Relaxed structures: FeB

In FeB, every Fe atom was replaced by Co or Ni. Each began in the structure of FeB, and the atoms and the lattice relaxed within its symmetry.

NiB (Pnma), relaxed in PBE (VASP) (doubtful):
{"group": "Pnma", "cell": {"a": 5.507, "b": 2.975, "c": 3.965}, "sites": [["B", "4c", 0.0332, 0.25, 0.886], ["Ni", "4c", 0.1792, 0.25, 0.3834]]}
